Crystal record: Zr4AgCu (C2/m)

The starting structure is that of CuZr2 (I4/mmm), with half of the Cu replaced by Ag in one ordered arrangement.

r2SCAN: meta-GGA DFT (VASP), gave the structure
PBEsol: plane-wave DFT (VASP), relaxed for itself
PET-OMAD-S: machine-learned potential, relaxed for itself
LDA (VWN): all-electron DFT (FLEUR), at the r2SCAN geometry

Computing times, on virtual CPUs of a shared Intel Xeon server
Method | k-points | One run
r2SCAN (VASP) | 12×12×6 | not given
r2SCAN (GPAW) | 12×12×6 | 11 min on 8 CPUs
PBEsol (VASP) | 12×12×6 | not given
LDA (VWN) (FLEUR) | 12×12×6 | not given
PET-OMAD-S | n/a | under 1 s on 1 CPU
One run is the wall time to compute the 6-atom cell from scratch, at fixed geometry with those k-points, plus any analysis of its bands, orbitals and charges, which differs between methods.

The density of states is a broadened average over interpolated bands, and can be 20% or more from the value at the Fermi level itself. The k-mesh alone can make changes of about 3% in the density of states, so its trend here is hardly resolved.

{"space_group": "C2/m (No. 12)", "abc_angstrom": [11.956, 3.249, 6.528], "angles": [90, 105.71, 90], "sites": [["Cu", "2c", 0, 0, 0.5], ["Zr", "4i", 0.34, 0, 0.1773], ["Zr", "4i", 0.6561, 0, 0.3364], ["Ag", "2a", 0, 0, 0]]}

At 0 K, PET-OMAD-S finds a vibration that is very soft or unstable.

Property | r2SCAN | PBEsol | PET-OMAD-S | LDA (VWN)
Formation energy (eV/atom) | −0.108 | −0.115 | −0.114 | n/a
Volume per atom (Å³) | 20.34 | 19.68 | 19.68 | n/a
Bulk modulus (GPa) | n/a | n/a | 106 | n/a
Density of states at E_F (states/eV per atom) | 0.61 | 0.67 | n/a | 0.70

It has no band gap in r2SCAN, and the states at the Fermi level are mainly Zr d. The force field MEAM has no result, as it relaxes the parent to another structure.